CaAu2In (P63/mmc)

The starting structure is a calculated one from the Open Quantum Materials Database.

We optimised the atoms and lattice with plane-wave r2SCAN in our DFT code, keeping the symmetry. For comparison we relaxed it with PBEsol (our DFT code) and the machine-learned potential SevenNet-l3i5.

Computing times, on virtual CPUs of a shared AMD EPYC server
Method | k-points | One run
r2SCAN (our DFT code) | 9×9×4 | 49 s on 1 CPU
r2SCAN (VASP) | 9×9×4 | not given
PBEsol (our DFT code) | 9×9×4 | 31 s on 1 CPU
v2-sregTM (VASP) | 9×9×4 | not given
r2SCAN+SOC (our DFT code) | 9×9×4 | 61 s on 2 CPUs
HSE06 (our DFT code) | 9×9×4 | 36 s on 8 CPUs
SevenNet-l3i5 | n/a | under 1 s on 1 CPU
One run is the wall time to compute the 8-atom cell from scratch, at fixed geometry with those k-points, plus any analysis of its bands, orbitals and charges, which differs between methods.

The density of states is a broadened average over interpolated bands, and can be 20% or more from the value at the Fermi level itself.

data_CaAu2In
_symmetry_space_group_name_H-M 'P63/mmc'
_symmetry_Int_Tables_number 194
_cell_length_a 4.733
_cell_length_b 4.733
_cell_length_c 9.149
_cell_angle_alpha 90
_cell_angle_beta 90
_cell_angle_gamma 120
loop_
_atom_site_label
_atom_site_fract_x
_atom_site_fract_y
_atom_site_fract_z
Ca1 0.3333 0.6667 0.25
In1 0 0 0
Au1 0.6667 0.3333 0.0909

Property | Method and value
Formation energy (eV/atom) | r2SCAN gives −0.678, PBEsol gives −0.621, SevenNet-l3i5 gives −0.645
Volume per atom (Å³) | r2SCAN gives 22.18, PBEsol gives 21.61, SevenNet-l3i5 gives 23.13
Bulk modulus (GPa) | PBEsol gives 82, SevenNet-l3i5 gives 64
Density of states at E_F (states/eV per atom) | r2SCAN gives 0.37, PBEsol gives 0.38
Shear modulus (GPa) | PBEsol gives 32, SevenNet-l3i5 gives 19
Debye temperature from elasticity (K) | PBEsol gives 208, SevenNet-l3i5 gives 163
Highest phonon at Γ (cm⁻¹) | PBEsol gives 201, SevenNet-l3i5 gives 163

It has no band gap in r2SCAN. It has none in HSE06 either.

At 0 K, PBEsol finds no imaginary vibration at the zone centre.